Relaxed structures: NaInSe2

In NaInSe2, every In atom was replaced by Sc, Y or Bi. Each began in the structure of NaInSe2, and the atoms and the lattice relaxed within its symmetry.

NaScSe2 (R-3m), relaxed in PBEsol (VASP):
{"group": "R-3m", "cell": {"a": 3.886, "c": 20.62}, "sites": [["Na", "3b", 0, 0, 0.5], ["Sc", "3a", 0, 0, 0], ["Se", "6c", 0, 0, 0.2603]]}

NaScSe2 (R-3m), relaxed in PBE (Quantum ESPRESSO):
{"group": "R-3m", "cell": {"a": 3.941, "c": 20.898}, "sites": [["Na", "3b", 0, 0, 0.5], ["Sc", "3a", 0, 0, 0], ["Se", "6c", 0, 0, 0.2608]]}

NaBiSe2 (R-3m), held on the lattice of NaInSe2, relaxed in PBEsol (VASP):
{"group": "R-3m", "cell": {"a": 3.972, "c": 20.904}, "sites": [["Bi", "3a", 0, 0, 0], ["Na", "3b", 0, 0, 0.5], ["Se", "6c", 0, 0, 0.2501]]}

NaBiSe2 (R-3m), held on the lattice of NaInSe2, relaxed in PBE (Quantum ESPRESSO):
{"group": "R-3m", "cell": {"a": 4.037, "c": 21.191}, "sites": [["Bi", "3a", 0, 0, 0], ["Na", "3b", 0, 0, 0.5], ["Se", "6c", 0, 0, 0.2508]]}
